Relaxed structures: CoInSi

Biaxial strain was applied to CoInSi in the (010) plane. Positive strain is tensile. Indices refer to the conventional cell of the ordered crystal (P21/m). The atoms and the rest of the lattice relaxed, so that the only stress is the imposed one.

CoInSi (P21/m), relaxed in r2SCAN:
{"group": "P2_1/m", "cell": {"a": 4.626, "b": 3.952, "c": 5.288, "beta": 107.57}, "sites": [["Co", "2e", 0.1315, 0.75, 0.4049], ["In", "2e", 0.1961, 0.75, 0.9173], ["Si", "2e", 0.3683, 0.25, 0.5677]]}

CoInSi (P21/m), relaxed in r2SCAN+rVV10:
{"group": "P2_1/m", "cell": {"a": 4.617, "b": 3.937, "c": 5.267, "beta": 107.6}, "sites": [["Co", "2e", 0.1308, 0.75, 0.4043], ["In", "2e", 0.1968, 0.75, 0.9177], ["Si", "2e", 0.3686, 0.25, 0.5686]]}

CoInSi (P21/m), relaxed in HISS:
{"group": "P2_1/m", "cell": {"a": 4.539, "b": 3.957, "c": 5.23, "beta": 107.56}, "sites": [["Co", "2e", 0.1309, 0.75, 0.4022], ["In", "2e", 0.1942, 0.75, 0.9137], ["Si", "2e", 0.3617, 0.25, 0.5559]]}

CoInSi (P21/m), +1% biaxial strain in the (010) plane, relaxed in r2SCAN:
{"group": "P2_1/m", "cell": {"a": 4.672, "b": 3.915, "c": 5.341, "beta": 107.57}, "sites": [["Co", "2e", 0.1326, 0.75, 0.4058], ["In", "2e", 0.1967, 0.75, 0.9178], ["Si", "2e", 0.3694, 0.25, 0.5696]]}

CoInSi (P21/m), +1% biaxial strain in the (010) plane, relaxed in PBEsol:
{"group": "P2_1/m", "cell": {"a": 4.653, "b": 3.914, "c": 5.312, "beta": 107.48}, "sites": [["Co", "2e", 0.1312, 0.75, 0.4051], ["In", "2e", 0.1998, 0.75, 0.9197], ["Si", "2e", 0.3672, 0.25, 0.5664]]}

CoInSi (P21/m), +1% biaxial strain in the (010) plane, relaxed in r2SCAN+rVV10:
{"group": "P2_1/m", "cell": {"a": 4.664, "b": 3.901, "c": 5.32, "beta": 107.59}, "sites": [["Co", "2e", 0.132, 0.75, 0.4051], ["In", "2e", 0.1973, 0.75, 0.9182], ["Si", "2e", 0.3698, 0.25, 0.5706]]}

CoInSi (P21/m), +1% biaxial strain in the (010) plane, relaxed in HSE06:
{"group": "P2_1/m", "cell": {"a": 4.612, "b": 3.932, "c": 5.328, "beta": 107.56}, "sites": [["Co", "2e", 0.132, 0.75, 0.4037], ["In", "2e", 0.1978, 0.75, 0.9165], ["Si", "2e", 0.3635, 0.25, 0.559]]}

CoInSi (P21/m), +2% biaxial strain in the (010) plane, relaxed in r2SCAN:
{"group": "P2_1/m", "cell": {"a": 4.719, "b": 3.878, "c": 5.394, "beta": 107.57}, "sites": [["Co", "2e", 0.1338, 0.75, 0.4065], ["In", "2e", 0.1977, 0.75, 0.9184], ["Si", "2e", 0.3709, 0.25, 0.5715]]}

CoInSi (P21/m), +2% biaxial strain in the (010) plane, relaxed in PBEsol:
{"group": "P2_1/m", "cell": {"a": 4.699, "b": 3.876, "c": 5.365, "beta": 107.48}, "sites": [["Co", "2e", 0.1322, 0.75, 0.4057], ["In", "2e", 0.2003, 0.75, 0.9202], ["Si", "2e", 0.3686, 0.25, 0.5687]]}

CoInSi (P21/m), +2% biaxial strain in the (010) plane, relaxed in r2SCAN+rVV10:
{"group": "P2_1/m", "cell": {"a": 4.71, "b": 3.862, "c": 5.372, "beta": 107.59}, "sites": [["Co", "2e", 0.1331, 0.75, 0.4059], ["In", "2e", 0.1982, 0.75, 0.9188], ["Si", "2e", 0.3712, 0.25, 0.5726]]}

CoInSi (P21/m), +2% biaxial strain in the (010) plane, relaxed in HSE06:
{"group": "P2_1/m", "cell": {"a": 4.658, "b": 3.894, "c": 5.381, "beta": 107.56}, "sites": [["Co", "2e", 0.1329, 0.75, 0.4045], ["In", "2e", 0.1986, 0.75, 0.9171], ["Si", "2e", 0.3647, 0.25, 0.5611]]}

CoInSi (P21/m), +3% biaxial strain in the (010) plane, relaxed in r2SCAN:
{"group": "P2_1/m", "cell": {"a": 4.765, "b": 3.839, "c": 5.447, "beta": 107.57}, "sites": [["Co", "2e", 0.1351, 0.75, 0.4073], ["In", "2e", 0.1989, 0.75, 0.9191], ["Si", "2e", 0.3725, 0.25, 0.5735]]}

CoInSi (P21/m), +3% biaxial strain in the (010) plane, relaxed in PBEsol:
{"group": "P2_1/m", "cell": {"a": 4.745, "b": 3.837, "c": 5.417, "beta": 107.48}, "sites": [["Co", "2e", 0.1332, 0.75, 0.4062], ["In", "2e", 0.2011, 0.75, 0.9208], ["Si", "2e", 0.3703, 0.25, 0.5712]]}

CoInSi (P21/m), +3% biaxial strain in the (010) plane, relaxed in r2SCAN+rVV10:
{"group": "P2_1/m", "cell": {"a": 4.756, "b": 3.824, "c": 5.425, "beta": 107.59}, "sites": [["Co", "2e", 0.1343, 0.75, 0.4066], ["In", "2e", 0.1993, 0.75, 0.9196], ["Si", "2e", 0.3729, 0.25, 0.5746]]}

CoInSi (P21/m), +3% biaxial strain in the (010) plane, relaxed in HSE06:
{"group": "P2_1/m", "cell": {"a": 4.704, "b": 3.851, "c": 5.434, "beta": 107.56}, "sites": [["Co", "2e", 0.134, 0.75, 0.4051], ["In", "2e", 0.2001, 0.75, 0.9181], ["Si", "2e", 0.3664, 0.25, 0.564]]}

CoInSi (P21/m), +3% biaxial strain in the (010) plane, relaxed in HISS:
{"group": "P2_1/m", "cell": {"a": 4.675, "b": 3.831, "c": 5.388, "beta": 107.57}, "sites": [["Co", "2e", 0.1344, 0.75, 0.4045], ["In", "2e", 0.1983, 0.75, 0.9163], ["Si", "2e", 0.366, 0.25, 0.5635]]}

CoInSi (P21/m), +3% biaxial strain in the (010) plane, other dimensions held, relaxed in r2SCAN:
{"group": "P2_1/m", "cell": {"a": 4.765, "b": 3.952, "c": 5.447, "beta": 107.57}, "sites": [["Co", "2e", 0.1368, 0.75, 0.4092], ["In", "2e", 0.1936, 0.75, 0.9162], ["Si", "2e", 0.3687, 0.25, 0.5675]]}

CoInSi (P21/m), +3% biaxial strain in the (010) plane, other dimensions held, relaxed in PBEsol:
{"group": "P2_1/m", "cell": {"a": 4.745, "b": 3.951, "c": 5.417, "beta": 107.48}, "sites": [["Co", "2e", 0.135, 0.75, 0.4085], ["In", "2e", 0.197, 0.75, 0.9186], ["Si", "2e", 0.3662, 0.25, 0.5641]]}

CoInSi (P21/m), +3% biaxial strain in the (010) plane, other dimensions held, relaxed in r2SCAN+rVV10:
{"group": "P2_1/m", "cell": {"a": 4.756, "b": 3.937, "c": 5.425, "beta": 107.59}, "sites": [["Co", "2e", 0.1359, 0.75, 0.4084], ["In", "2e", 0.1942, 0.75, 0.9168], ["Si", "2e", 0.3692, 0.25, 0.5688]]}

CoInSi (P21/m), +3% biaxial strain in the (010) plane, other dimensions held, relaxed in HSE06:
{"group": "P2_1/m", "cell": {"a": 4.704, "b": 3.978, "c": 5.434, "beta": 107.56}, "sites": [["Co", "2e", 0.1364, 0.75, 0.4074], ["In", "2e", 0.1939, 0.75, 0.9144], ["Si", "2e", 0.3619, 0.25, 0.5554]]}
